Relaxed structures: MgZr3Co2

Films of MgZr3Co2 with (110) faces were cut to different thicknesses. Each has the bulk's composition, and bare surfaces. Indices refer to the conventional cell of the ordered crystal (P4/mmm). The in-plane lattice was held at the bulk's, and all atoms relaxed.

The (110) surface of MgZr3Co2 (P4/mmm), 4.3 Å film, spin-polarized, relaxed in PBEsol:
12
Lattice="11.5668 0 0 0 4.3146 0 0 0 15.1573" pbc="T T F"
Zr 5.783 0 6.364
Zr 2.673 0 6.482
Zr 8.894 0 6.482
Mg 0 2.157 6.585
Co 4.186 2.157 6.797
Co 7.381 2.157 6.797
Co 4.186 0 8.361
Co 7.381 0 8.361
Mg 0 0 8.572
Zr 2.673 2.157 8.675
Zr 8.894 2.157 8.675
Zr 5.783 2.157 8.793

The (110) surface of MgZr3Co2 (P4/mmm), 6.5 Å film, spin-polarized, relaxed in PBEsol:
18
Lattice="11.5668 0 0 0 4.3146 0 0 0 17.3145" pbc="T T F"
Zr 5.783 0 6.298
Mg 0 2.157 6.544
Zr 2.742 0 6.631
Zr 8.825 0 6.631
Co 4.209 2.157 6.712
Co 7.358 2.157 6.712
Mg 0 0 8.657
Co 4.289 0 8.657
Co 7.278 0 8.657
Zr 2.414 2.157 8.657
Zr 5.783 2.157 8.657
Zr 9.152 2.157 8.657
Co 4.209 2.157 10.602
Co 7.358 2.157 10.602
Zr 2.742 0 10.684
Zr 8.825 0 10.684
Mg 0 2.157 10.77
Zr 5.783 0 11.017

The (110) surface of MgZr3Co2 (P4/mmm), 8.6 Å film, spin-polarized, relaxed in PBEsol:
24
Lattice="11.5668 0 0 0 4.3146 0 0 0 19.4718" pbc="T T F"
Zr 5.783 0 6.281
Zr 2.726 0 6.607
Zr 8.841 0 6.607
Mg 0 2.157 6.571
Co 4.192 2.157 6.719
Co 7.375 2.157 6.719
Co 4.271 0 8.581
Co 7.296 0 8.581
Zr 5.783 2.157 8.619
Mg 0 0 8.668
Zr 2.508 2.157 8.723
Zr 9.059 2.157 8.723
Zr 2.508 0 10.749
Zr 9.059 0 10.749
Mg 0 2.157 10.804
Zr 5.783 0 10.853
Co 4.271 2.157 10.891
Co 7.296 2.157 10.891
Co 4.192 0 12.753
Co 7.375 0 12.753
Mg 0 0 12.901
Zr 2.726 2.157 12.865
Zr 8.841 2.157 12.865
Zr 5.783 2.157 13.191
